Relaxed structures: NbS2Cl2

A uniaxial stress strained NbS2Cl2 along [001]. Positive strain is tensile. The atoms and the rest of the lattice relaxed, so that the only stress is the imposed one.

NbS2Cl2 (C2/m), -1.2% uniaxial strain along [001], relaxed in PBE+D3(BJ) (VASP):
{"group": "C2/m", "cell": {"a": 6.205, "b": 11.085, "c": 6.519, "beta": 110.33}, "sites": [["Cl", "8j", 0.2255, 0.2073, 0.765], ["Nb", "4g", 0, 0.1296, 0], ["S", "4i", 0.1497, 0, 0.3314], ["S", "4i", 0.1536, 0.5, 0.8573]]}

NbS2Cl2 (C2/m), -2.4% uniaxial strain along [001], relaxed in PBE+D3(BJ) (VASP):
{"group": "C2/m", "cell": {"a": 6.203, "b": 11.1, "c": 6.44, "beta": 109.8}, "sites": [["Cl", "8j", 0.2277, 0.2075, 0.7632], ["Nb", "4g", 0, 0.1296, 0], ["S", "4i", 0.147, 0, 0.3339], ["S", "4i", 0.1548, 0.5, 0.8568]]}

NbS2Cl2 (C2/m), -3.6% uniaxial strain along [001], relaxed in PBE+D3(BJ) (VASP):
{"group": "C2/m", "cell": {"a": 6.2, "b": 11.116, "c": 6.361, "beta": 109.33}, "sites": [["Cl", "8j", 0.2296, 0.2078, 0.7614], ["Nb", "4g", 0, 0.1295, 0], ["S", "4i", 0.1447, 0, 0.3366], ["S", "4i", 0.1558, 0.5, 0.8565]]}

NbS2Cl2 (C2/m), -3.6% uniaxial strain along [001], other dimensions held, relaxed in PBE+D3(BJ) (VASP):
{"group": "C2/m", "cell": {"a": 6.182, "b": 11.071, "c": 6.361, "beta": 110.19}, "sites": [["Cl", "8j", 0.2267, 0.2074, 0.7602], ["Nb", "4g", 0, 0.1296, 0], ["S", "4i", 0.1501, 0, 0.3387], ["S", "4i", 0.1525, 0.5, 0.8548]]}
